Relaxed structures: Hf3TiSe5Te3

The amount of Cl in Hf3TiSe5Te3 was varied, by putting it in place of one Se atom (site 5 of 5) in cells of 48 and 12 atoms. In each cell the atoms and the lattice relaxed.

Cl substituting for Se (site 5 of 5) in Hf3TiSe5Te3 (P3m1), 5% Cl, relaxed in r2SCAN+D3(BJ):
{"group": "P3m1", "cell": {"a": 7.523, "c": 25.679}, "sites": [["Cl", "1a", 0, 0, 0.19], ["Hf", "1b", "1/3", "2/3", 0.0062], ["Hf", "1b", "1/3", "2/3", 0.2467], ["Hf", "1b", "1/3", "2/3", 0.7491], ["Hf", "3d", 0.3333, 0.1667, 0.7491], ["Hf", "3d", 0.3334, 0.1667, 0.0058], ["Hf", "3d", 0.3429, 0.1715, 0.2479], ["Se", "1a", 0, 0, 0.9453], ["Se", "1c", "2/3", "1/3", 0.0663], ["Se", "1c", "2/3", "1/3", 0.3095], ["Se", "1c", "2/3", "1/3", 0.5556], ["Se", "3d", 0.0005, 0.5002, 0.9454], ["Se", "3d", 0.1652, 0.3303, 0.3067], ["Se", "3d", 0.1664, 0.3328, 0.0665], ["Se", "3d", 0.1667, 0.3334, 0.5556], ["Se", "3d", 0.501, 0.0019, 0.186], ["Te", "1a", 0, 0, 0.4341], ["Te", "1a", 0, 0, 0.6774], ["Te", "1c", "2/3", "1/3", 0.8207], ["Te", "3d", 0.0002, 0.5001, 0.4341], ["Te", "3d", 0.1667, 0.3333, 0.8207], ["Te", "3d", 0.5, 0, 0.6774], ["Ti", "1b", "1/3", "2/3", 0.5032], ["Ti", "3d", 0.3333, 0.1666, 0.5031]]}

Cl substituting for Se (site 5 of 5) in Hf3TiSe5Te3 (P3m1), 5% Cl, relaxed in rVV10:
{"group": "P3m1", "cell": {"a": 7.614, "c": 25.696}, "sites": [["Cl", "1a", 0, 0, 0.1888], ["Hf", "1b", "1/3", "2/3", 0.0067], ["Hf", "1b", "1/3", "2/3", 0.2463], ["Hf", "1b", "1/3", "2/3", 0.7496], ["Hf", "3d", 0.3333, 0.1667, 0.7496], ["Hf", "3d", 0.3334, 0.1667, 0.0062], ["Hf", "3d", 0.3432, 0.1716, 0.2475], ["Se", "1a", 0, 0, 0.9445], ["Se", "1c", "2/3", "1/3", 0.0677], ["Se", "1c", "2/3", "1/3", 0.3102], ["Se", "1c", "2/3", "1/3", 0.556], ["Se", "3d", 0.0006, 0.5003, 0.9447], ["Se", "3d", 0.1651, 0.3302, 0.3074], ["Se", "3d", 0.1664, 0.3327, 0.0681], ["Se", "3d", 0.1667, 0.3334, 0.5561], ["Se", "3d", 0.5009, 0.0018, 0.1845], ["Te", "1a", 0, 0, 0.4325], ["Te", "1a", 0, 0, 0.6768], ["Te", "1c", "2/3", "1/3", 0.8224], ["Te", "3d", 0.0003, 0.5001, 0.4325], ["Te", "3d", 0.1667, 0.3334, 0.8224], ["Te", "3d", 0.5, 0, 0.6768], ["Ti", "1b", "1/3", "2/3", 0.5029], ["Ti", "3d", 0.3332, 0.1666, 0.5028]]}

Cl substituting for Se (site 5 of 5) in Hf3TiSe5Te3 (P3m1), 20% Cl, relaxed in r2SCAN+D3(BJ):
12
Lattice="1.8681 -3.2357 0 -3.7362 0 0 0 0 -25.597" pbc="T T T"
Se -1.868 -1.079 -24.233
Te 0 -2.157 -21.035
Hf 0 0 -19.185
Te -1.868 -1.079 -17.336
Se 0 -2.157 -14.212
Ti 0 0 -12.851
Te -1.868 -1.079 -11.071
Se 0 -2.157 -7.824
Hf 0 0 -6.31
Cl -1.868 -1.079 -4.759
Se 0 -2.157 -1.773
Hf 0 0 -0.196

Cl substituting for Se (site 5 of 5) in Hf3TiSe5Te3 (P3m1), 20% Cl, relaxed in rVV10:
12
Lattice="1.8925 -3.2779 0 -3.785 0 0 0 0 -25.6106" pbc="T T T"
Se -1.892 -1.093 -24.23
Te 0 -2.185 -21.089
Hf 0 0 -19.209
Te -1.892 -1.093 -17.329
Se 0 -2.185 -14.228
Ti 0 0 -12.849
Te -1.892 -1.093 -11.035
Se 0 -2.185 -7.842
Hf 0 0 -6.299
Cl -1.892 -1.093 -4.727
Se 0 -2.185 -1.813
Hf 0 0 -0.21
